Relaxed structures: C40H24S2

Hydrostatic pressure was applied to C40H24S2. The atoms and the lattice relaxed at each pressure.

C40H24S2 (P-1), relaxed in rVV10:
{"group": "P-1", "cell": {"a": 7.326, "b": 8.554, "c": 11.682, "alpha": 72.5, "beta": 76.19, "gamma": 75.98}, "sites": [["C", "2i", 0.0217, 0.515, 0.3013], ["C", "2i", 0.0319, 0.3906, 0.1472], ["C", "2i", 0.0563, 0.4794, 0.8004], ["C", "2i", 0.1636, 0.913, 0.1497], ["C", "2i", 0.1703, 0.3819, 0.326], ["C", "2i", 0.2126, 0.0387, 0.5253], ["C", "2i", 0.2259, 0.8281, 0.2599], ["C", "2i", 0.2327, 0.9015, 0.6261], ["C", "2i", 0.2464, 0.8577, 0.0446], ["C", "2i", 0.2818, 0.3367, 0.4228], ["C", "2i", 0.2881, 0.1784, 0.5157], ["C", "2i", 0.3224, 0.9075, 0.7177], ["C", "2i", 0.3706, 0.686, 0.267], ["C", "2i", 0.3861, 0.1826, 0.6065], ["C", "2i", 0.3873, 0.4335, 0.4508], ["C", "2i", 0.3906, 0.7155, 0.0508], ["C", "2i", 0.3979, 0.0474, 0.7096], ["C", "2i", 0.4346, 0.5944, 0.3853], ["C", "2i", 0.4518, 0.6298, 0.1614], ["C", "2i", 0.4557, 0.3413, 0.565], ["H", "2i", 0.0019, 0.3639, 0.069], ["H", "2i", 0.0296, 0.3946, 0.6445], ["H", "2i", 0.0491, 0.0218, 0.1469], ["H", "2i", 0.1414, 0.0367, 0.454], ["H", "2i", 0.1595, 0.8708, 0.3418], ["H", "2i", 0.173, 0.3827, 0.8331], ["H", "2i", 0.1792, 0.7897, 0.6336], ["H", "2i", 0.1991, 0.9255, 0.9584], ["H", "2i", 0.3352, 0.8002, 0.7964], ["H", "2i", 0.4377, 0.4822, 0.8335], ["H", "2i", 0.4573, 0.6713, 0.9695], ["H", "2i", 0.4669, 0.0479, 0.7822], ["S", "2i", 0.2107, 0.2607, 0.2221]]}

C40H24S2 (P-1), at 1 GPa, relaxed in rVV10:
{"group": "P-1", "cell": {"a": 7.174, "b": 8.385, "c": 11.671, "alpha": 70.89, "beta": 74.73, "gamma": 74.53}, "sites": [["C", "2i", 0.0196, 0.5323, 0.298], ["C", "2i", 0.026, 0.4059, 0.1464], ["C", "2i", 0.0606, 0.4577, 0.8036], ["C", "2i", 0.1675, 0.9324, 0.1401], ["C", "2i", 0.1684, 0.3898, 0.3248], ["C", "2i", 0.2121, 0.0315, 0.5256], ["C", "2i", 0.2305, 0.8457, 0.2519], ["C", "2i", 0.2315, 0.8878, 0.6277], ["C", "2i", 0.2497, 0.8699, 0.0368], ["C", "2i", 0.2807, 0.3387, 0.4223], ["C", "2i", 0.2862, 0.1743, 0.5164], ["C", "2i", 0.3183, 0.8906, 0.7212], ["C", "2i", 0.3763, 0.6954, 0.2623], ["C", "2i", 0.383, 0.1746, 0.6087], ["C", "2i", 0.3874, 0.4351, 0.4504], ["C", "2i", 0.3929, 0.0334, 0.7133], ["C", "2i", 0.3953, 0.7195, 0.0462], ["C", "2i", 0.4371, 0.6, 0.383], ["C", "2i", 0.4537, 0.3369, 0.5664], ["C", "2i", 0.4582, 0.6329, 0.1581], ["H", "2i", 0.0075, 0.6216, 0.9297], ["H", "2i", 0.0297, 0.3739, 0.6492], ["H", "2i", 0.052, 0.0477, 0.1346], ["H", "2i", 0.1428, 0.0322, 0.4531], ["H", "2i", 0.1628, 0.8929, 0.3328], ["H", "2i", 0.1782, 0.3541, 0.8376], ["H", "2i", 0.1807, 0.7731, 0.6344], ["H", "2i", 0.2, 0.938, 0.95], ["H", "2i", 0.3299, 0.7784, 0.8013], ["H", "2i", 0.4301, 0.4853, 0.8343], ["H", "2i", 0.4603, 0.0315, 0.7871], ["H", "2i", 0.4617, 0.6693, 0.9664], ["S", "2i", 0.2066, 0.2661, 0.2228]]}

C40H24S2 (P-1), at 1 GPa, relaxed in r2SCAN+D3(BJ):
{"group": "P-1", "cell": {"a": 7.128, "b": 8.386, "c": 11.636, "alpha": 71.0, "beta": 74.93, "gamma": 74.63}, "sites": [["C", "2i", 0.0208, 0.5309, 0.2978], ["C", "2i", 0.0275, 0.4041, 0.1472], ["C", "2i", 0.0593, 0.4599, 0.8034], ["C", "2i", 0.1684, 0.9301, 0.1412], ["C", "2i", 0.1695, 0.3894, 0.3245], ["C", "2i", 0.2124, 0.0338, 0.525], ["C", "2i", 0.231, 0.8914, 0.6269], ["C", "2i", 0.2312, 0.8439, 0.2526], ["C", "2i", 0.2498, 0.8681, 0.0383], ["C", "2i", 0.2818, 0.3387, 0.422], ["C", "2i", 0.2874, 0.1751, 0.5159], ["C", "2i", 0.3177, 0.8946, 0.7203], ["C", "2i", 0.3754, 0.6938, 0.2631], ["C", "2i", 0.384, 0.1758, 0.6081], ["C", "2i", 0.388, 0.4348, 0.4503], ["C", "2i", 0.3928, 0.0362, 0.7126], ["C", "2i", 0.3939, 0.7178, 0.048], ["C", "2i", 0.4367, 0.5991, 0.3834], ["C", "2i", 0.4547, 0.3375, 0.566], ["C", "2i", 0.4562, 0.6313, 0.1595], ["H", "2i", 0.0056, 0.6232, 0.9289], ["H", "2i", 0.0282, 0.376, 0.6496], ["H", "2i", 0.054, 0.0452, 0.1358], ["H", "2i", 0.1429, 0.0347, 0.4526], ["H", "2i", 0.1645, 0.8908, 0.3331], ["H", "2i", 0.1764, 0.357, 0.8377], ["H", "2i", 0.1797, 0.7777, 0.6337], ["H", "2i", 0.2007, 0.9364, 0.9517], ["H", "2i", 0.3284, 0.7837, 0.8002], ["H", "2i", 0.4332, 0.4866, 0.8326], ["H", "2i", 0.4595, 0.6679, 0.9685], ["H", "2i", 0.4598, 0.0343, 0.7864], ["S", "2i", 0.2069, 0.2664, 0.2239]]}

C40H24S2 (P-1), at 2 GPa, relaxed in r2SCAN+D3(BJ):
{"group": "P-1", "cell": {"a": 6.979, "b": 8.288, "c": 11.549, "alpha": 71.07, "beta": 74.04, "gamma": 74.47}, "sites": [["C", "2i", 0.019, 0.531, 0.2952], ["C", "2i", 0.0321, 0.4013, 0.1429], ["C", "2i", 0.057, 0.4592, 0.8084], ["C", "2i", 0.1665, 0.9314, 0.1396], ["C", "2i", 0.1676, 0.3858, 0.3241], ["C", "2i", 0.2138, 0.0256, 0.5252], ["C", "2i", 0.2299, 0.8453, 0.2513], ["C", "2i", 0.2323, 0.8822, 0.6279], ["C", "2i", 0.2487, 0.8664, 0.0362], ["C", "2i", 0.2793, 0.3355, 0.4226], ["C", "2i", 0.2849, 0.1707, 0.517], ["C", "2i", 0.3152, 0.8881, 0.7227], ["C", "2i", 0.3771, 0.6934, 0.2613], ["C", "2i", 0.3797, 0.1735, 0.6103], ["C", "2i", 0.3858, 0.4339, 0.4508], ["C", "2i", 0.3878, 0.0331, 0.7157], ["C", "2i", 0.3953, 0.714, 0.0453], ["C", "2i", 0.4379, 0.5988, 0.3823], ["C", "2i", 0.4515, 0.337, 0.5675], ["C", "2i", 0.4594, 0.6285, 0.1569], ["H", "2i", 0.0018, 0.3729, 0.0657], ["H", "2i", 0.0318, 0.3735, 0.6524], ["H", "2i", 0.0503, 0.0483, 0.1346], ["H", "2i", 0.1479, 0.0245, 0.4513], ["H", "2i", 0.1609, 0.8934, 0.3327], ["H", "2i", 0.1728, 0.3535, 0.8449], ["H", "2i", 0.1847, 0.7654, 0.6336], ["H", "2i", 0.1981, 0.9343, 0.9495], ["H", "2i", 0.3251, 0.7766, 0.8034], ["H", "2i", 0.4277, 0.4909, 0.8355], ["H", "2i", 0.4528, 0.0332, 0.7904], ["H", "2i", 0.4614, 0.6616, 0.9655], ["S", "2i", 0.2092, 0.2605, 0.2227]]}
